Gd3Ni7BC (P63/mmc)

The starting structure is that of Dy3Ni7B2 (P63/mmc), with Dy replaced by Gd, and the B on one of its sites replaced by C.

VASP relaxed the atoms and the lattice in PBE+U, with PBE PAW potentials (B, C, Ni_pv, Gd), a 520 eV cutoff, Gaussian smearing of 0.1 eV, U = 6 eV on Gd f and 6×6×2 k-points along the computed cell's own vectors. The spins are collinear and spin–orbit coupling is left out, so no moment has an orbital part. An atom's moment is the part within a sphere round it, so the atoms' moments needn't add up to the cell's. In a test, a search of spin orders like the one below ended with antiparallel spins for three in four known antiferromagnets, and with parallel ones for seven in eight ferromagnets.

Computing times, on virtual CPUs of a shared Intel Xeon server
Method | k-points | Work | Runs | Total CPU time
PBE+U (VASP) | 6×6×2 | 1 cell of 24 atoms, relaxed | 4 | 28 h
A total includes any relaxation, mostly from another method's geometry, and further runs for band edges, spin states, other properties or references, whose cells and meshes can differ.

The PBE+U formation energy is against the pure elements, each relaxed by the same method, and has no fitted corrections. In a test on known compounds, such values lay typically 0.05 eV per atom from measured enthalpies, and over 0.18 in one case of ten. It doesn't show whether the crystal is stable against other compounds.

The crystal is hexagonal, P63/mmc (No. 194), with a = 5.148 Å, c = 14.116 Å. These and the sites are of the conventional cell, and the computed one has 24 atoms.

Element | Site | Position | Spin moment in PBE+U (μB)
B | 2b | 0, 0, 1/4 | −0.01
C | 2d | 2/3, 1/3, 1/4 | −0.01
Ni | 12k | 0.3361, 0.1680, 0.1534 | −0.04
Ni | 2a | 0, 0, 0 | −0.07
Gd | 4f | 1/3, 2/3, 0.0311 | 6.95
Gd | 2c | 1/3, 2/3, 1/4 | 6.93

Net spin moment of the 24-atom cell: PBE+U gives 43.12 μB
Formation energy: PBE+U gives −0.328 eV/atom
Volume: PBE+U gives 13.50 Å³ per atom

In PBE+U the state given has parallel spins, and no gap or one of under 0.1 eV. Its spins started with sizes of 1.5 μB on Ni and 7 μB on Gd. The crystal was first relaxed from a start with the spin of Gd opposed to those of the 3d metals, and two other patterns of signs were then tried at that geometry. The first state is the one given. The nearest other had antiparallel spins that cancel, and lay 12 meV per atom of Gd above it. An order that wasn't tried may lie lower. The relaxation kept the symmetry of the atoms and their starting spins. Any distortions of under 0.02 Å were then averaged out.